Crystal record: CsKAgBiBr6 (F-43m)

CsKAgBiBr6 was derived from Cs2AgBiBr6 (Fm-3m) by replacing 50% of the Cs by K in an ordered pattern.

How was it computed?
The geometry is from PBEsol (VASP, 450 eV cutoff) under symmetry constraints. Single-point runs followed with the hybrid HSE06 (VASP). Values from the machine-learned potential MACE-MPA-0 follow a separate relaxation.

Computing times, on virtual CPUs of a shared server
Method | k-points | One run
PBEsol (VASP) | 4×4×4 | 3.5 min on 1 CPU
SCAN (VASP) | 4×4×4 | 12 min on 1 CPU
HSE06 (VASP) | 2×2×2 | 13 min on 1 CPU
MACE-MPA-0 | n/a | under 1 s on 1 CPU
One run is the wall time to compute the 10-atom cell from scratch, at fixed geometry with those k-points, plus any analysis of its bands, orbitals and charges, which differs between methods.

A machine-learned potential finds that this structure, once disturbed, distorts and gains at least 17 meV per atom. Spin-orbit coupling is left out of the properties listed below, though the crystal holds Bi. The formation energy's elemental references include the Br2 molecule.

Where are the atoms?
The crystal is cubic (F-43m). Its primitive cell in extended XYZ format, in Å:
10
Lattice="0 5.5787 5.5787 5.5787 0 5.5787 5.5787 5.5787 0" pbc="T T T"
Br 2.835 5.579 5.579
Br 5.579 5.579 2.835
Br 8.322 5.579 5.579
Br 5.579 2.835 5.579
Br 5.579 8.322 5.579
Br 5.579 5.579 8.322
Ag 5.579 5.579 5.579
K 8.368 8.368 8.368
Cs 2.789 2.789 2.789
Bi 0 0 0

What does the calculation predict?
Property | Method and value
Band gap (eV) | PBEsol gives 1.09, HSE06 gives 2.04
Formation energy (eV/atom) | PBEsol gives −1.209, MACE-MPA-0 gives −1.251
Volume per atom (Å³) | PBEsol gives 34.72, MACE-MPA-0 gives 37.60
Harmonic-mean electron mass (m_e) | PBEsol gives 0.276

In PBEsol the gap is indirect; the valence edge is mainly Br p and Ag d; the conduction edge is mainly Bi p and Ag s.

What is known of its stability?
At 0 K, PBEsol finds it unstable, with imaginary vibration at the zone centre (down to 40i cm⁻¹).